Relaxed structures: Ba2ScBiO6

In Ba2ScBiO6, every Ba atom was replaced by Ca or Pb. Each began in the structure of Ba2ScBiO6, and the atoms and the lattice relaxed within its symmetry.

Ba2ScBiO6 (Fm-3m), relaxed in HSE06 (VASP):
{"group": "Fm-3m", "cell": {"a": 8.363}, "sites": [["Ba", "8c", 0.25, 0.25, 0.25], ["Bi", "4a", 0, 0, 0], ["O", "24e", 0, 0, 0.2489], ["Sc", "4b", 0, 0, 0.5]]}

Ba2ScBiO6 (Fm-3m), relaxed in PBEsol (VASP):
{"group": "Fm-3m", "cell": {"a": 8.353}, "sites": [["Ba", "8c", 0.25, 0.25, 0.25], ["Bi", "4a", 0, 0, 0], ["O", "24e", 0, 0, 0.2509], ["Sc", "4b", 0, 0, 0.5]]}

Ba2ScBiO6 (Fm-3m), relaxed in LAK (VASP):
{"group": "Fm-3m", "cell": {"a": 8.468}, "sites": [["Ba", "8c", 0.25, 0.25, 0.25], ["Bi", "4a", 0, 0, 0], ["O", "24e", 0, 0, 0.2497], ["Sc", "4b", 0, 0, 0.5]]}

Ca2ScBiO6 (Fm-3m), unstable to distortion according to a learned potential, relaxed in LAK (VASP):
{"group": "Fm-3m", "cell": {"a": 8.226}, "sites": [["Bi", "4a", 0, 0, 0], ["Ca", "8c", 0.25, 0.25, 0.25], ["O", "24e", 0, 0, 0.2501], ["Sc", "4b", 0, 0, 0.5]]}

Pb2ScBiO6 (Fm-3m), unstable to distortion according to a learned potential, relaxed in LAK (VASP):
{"group": "Fm-3m", "cell": {"a": 8.369}, "sites": [["Bi", "4a", 0, 0, 0], ["O", "24e", 0, 0, 0.2497], ["Pb", "8c", 0.25, 0.25, 0.25], ["Sc", "4b", 0, 0, 0.5]]}

Pb2ScBiO6 (Fm-3m), held on the lattice of Ba2ScBiO6, relaxed in HSE06 (VASP):
{"group": "Fm-3m", "cell": {"a": 8.363}, "sites": [["Bi", "4a", 0, 0, 0], ["O", "24e", 0, 0, 0.2486], ["Pb", "8c", 0.25, 0.25, 0.25], ["Sc", "4b", 0, 0, 0.5]]}

Pb2ScBiO6 (Fm-3m), held on the lattice of Ba2ScBiO6, relaxed in PBEsol (VASP):
{"group": "Fm-3m", "cell": {"a": 8.353}, "sites": [["Bi", "4a", 0, 0, 0], ["O", "24e", 0, 0, 0.2505], ["Pb", "8c", 0.25, 0.25, 0.25], ["Sc", "4b", 0, 0, 0.5]]}

Pb2ScBiO6 (Fm-3m), held on the lattice of Ba2ScBiO6, relaxed in r2SCAN (VASP):
{"group": "Fm-3m", "cell": {"a": 8.397}, "sites": [["Bi", "4a", 0, 0, 0], ["O", "24e", 0, 0, 0.2495], ["Pb", "8c", 0.25, 0.25, 0.25], ["Sc", "4b", 0, 0, 0.5]]}

Pb2ScBiO6 (Fm-3m), held on the lattice of Ba2ScBiO6, relaxed in LAK (VASP):
{"group": "Fm-3m", "cell": {"a": 8.468}, "sites": [["Bi", "4a", 0, 0, 0], ["O", "24e", 0, 0, 0.2494], ["Pb", "8c", 0.25, 0.25, 0.25], ["Sc", "4b", 0, 0, 0.5]]}
